Relaxed structures: CuAlTe2

In CuAlTe2, one Cu atom in 8 was replaced by P, Ti or W. All runs used one cell of 32 atoms, in which the atoms and the lattice relaxed.

P substituting for Cu in CuAlTe2 (I-42d), 1 in 8, relaxed in r2SCAN (VASP):
32
Lattice="6.2071 5.9251 0.0073 -6.1075 5.8261 0.0224 -0.0649 -5.8456 12.2301" pbc="T T T"
Te -1.68 1.547 1.427
Te -1.255 7.39 1.376
Te -4.637 4.488 1.474
Te 1.479 4.27 1.569
Al -2.754 5.797 2.793
Al 3.041 5.893 2.903
Cu 0.115 8.879 3.009
P -0.067 1.804 4.22
Te 4.678 4.492 4.491
Te 1.605 7.442 4.549
Te -1.408 4.238 4.637
Te 2.282 1.276 4.805
Al -0.29 0.351 6.065
Cu -3.195 3.062 6.125
Al 0.128 5.901 6.096
Cu 3.355 3.162 6.219
Te 1.398 -1.234 7.528
Te 4.703 1.528 7.675
Te 1.605 4.387 7.656
Te -1.856 1.58 7.776
Al 0.005 -2.81 9.148
Cu 3.036 0.082 9.051
Cu -3.225 -0.024 9.242
Al -0.105 2.978 9.154
Te 1.472 1.446 10.589
Te -1.606 -1.39 10.681
Te -4.658 1.475 10.744
Te -1.549 4.566 10.688
Al 2.953 3.005 12.098
Cu -0.17 -5.719 12.204
Al 3.046 -2.82 12.19
Cu 0.084 -0.074 12.168

P substituting for Cu in CuAlTe2 (I-42d), 1 in 8, relaxed in PBEsol (VASP):
32
Lattice="6.1578 5.8919 0.0091 -6.0529 5.787 0.0076 -0.051 -5.8231 12.1313" pbc="T T T"
Te -1.211 7.351 1.353
Te -1.647 1.559 1.451
Te -4.635 4.47 1.46
Te 1.414 4.214 1.585
Al -2.719 5.753 2.758
Al 3.014 5.833 2.885
Cu 0.128 8.814 2.978
P -0.043 1.874 4.066
Te 4.651 4.437 4.455
Te 1.605 7.413 4.509
Te -1.399 4.179 4.595
Te 2.288 1.241 4.817
Al -0.26 0.387 5.92
Al 0.146 5.851 6.043
Cu -3.168 3.035 6.069
Cu 3.354 3.129 6.174
Te 1.395 -1.218 7.445
Te 4.652 1.497 7.629
Te 1.638 4.348 7.6
Te -1.839 1.561 7.68
Cu 3.011 0.053 8.972
Al 0.034 -2.806 9.066
Al -0.093 2.947 9.073
Cu -3.161 -0.036 9.153
Te 1.468 1.389 10.503
Te -1.574 -1.383 10.597
Te -4.596 1.424 10.648
Te -1.526 4.557 10.602
Al 2.925 2.982 11.999
Cu -0.165 -5.678 12.117
Al 3.028 -2.813 12.104
Cu 0.101 -0.108 12.073

Ti substituting for Cu in CuAlTe2 (I-42d), 1 in 8, spin-polarized, relaxed in r2SCAN (VASP):
{"group": "I-4", "cell": {"a": 8.608, "c": 24.137}, "sites": [["Al", "4e", 0, 0, 0.252], ["Al", "4f", 0, 0.5, 0.5009], ["Al", "8g", 0.2458, 0.2471, 0.8734], ["Cu", "2a", 0, 0, 0], ["Cu", "2c", 0, 0.5, 0.25], ["Cu", "2d", 0, 0.5, 0.75], ["Cu", "8g", 0.2429, 0.7503, 0.8733], ["Te", "8g", 0.0032, 0.2558, 0.6872], ["Te", "8g", 0.0033, 0.7547, 0.9377], ["Te", "8g", 0.0054, 0.7421, 0.433], ["Te", "8g", 0.0055, 0.2512, 0.1892], ["Ti", "2b", 0, 0, 0.5]]}

Ti substituting for Cu in CuAlTe2 (I-42d), 1 in 8, spin-polarized, relaxed in PBEsol (VASP):
{"group": "I-4", "cell": {"a": 8.545, "c": 24.029}, "sites": [["Al", "4e", 0, 0, 0.2519], ["Al", "4f", 0, 0.5, 0.5011], ["Al", "8g", 0.2462, 0.2474, 0.8734], ["Cu", "2a", 0, 0, 0], ["Cu", "2c", 0, 0.5, 0.25], ["Cu", "2d", 0, 0.5, 0.75], ["Cu", "8g", 0.2424, 0.7504, 0.8734], ["Te", "8g", 0.005, 0.7571, 0.9378], ["Te", "8g", 0.0055, 0.2579, 0.6873], ["Te", "8g", 0.0077, 0.2537, 0.1892], ["Te", "8g", 0.0083, 0.7454, 0.4333], ["Ti", "2b", 0, 0, 0.5]]}

W substituting for Cu in CuAlTe2 (I-42d), 1 in 8, spin-polarized, relaxed in r2SCAN (VASP):
{"group": "I-4", "cell": {"a": 8.581, "c": 24.098}, "sites": [["Al", "4e", 0, 0, 0.2507], ["Al", "4f", 0, 0.5, 0.5009], ["Al", "8g", 0.2487, 0.2488, 0.8738], ["Cu", "2a", 0, 0, 0], ["Cu", "2c", 0, 0.5, 0.25], ["Cu", "2d", 0, 0.5, 0.75], ["Cu", "8g", 0.2442, 0.7494, 0.8742], ["Te", "8g", 0.0018, 0.7548, 0.9375], ["Te", "8g", 0.0039, 0.2549, 0.6876], ["Te", "8g", 0.006, 0.2533, 0.1882], ["Te", "8g", 0.0076, 0.7537, 0.4359], ["W", "2b", 0, 0, 0.5]]}

W substituting for Cu in CuAlTe2 (I-42d), 1 in 8, spin-polarized, relaxed in PBEsol (VASP):
{"group": "I-4", "cell": {"a": 8.523, "c": 24.017}, "sites": [["Al", "4e", 0, 0, 0.2507], ["Al", "4f", 0, 0.5, 0.501], ["Al", "8g", 0.2488, 0.7504, 0.1261], ["Cu", "2a", 0, 0, 0], ["Cu", "2c", 0, 0.5, 0.25], ["Cu", "2d", 0, 0.5, 0.75], ["Cu", "8g", 0.2423, 0.7494, 0.8738], ["Te", "8g", 0.0032, 0.7572, 0.9375], ["Te", "8g", 0.0059, 0.2571, 0.6877], ["Te", "8g", 0.008, 0.2555, 0.1884], ["Te", "8g", 0.0117, 0.7558, 0.4357], ["W", "2b", 0, 0, 0.5]]}
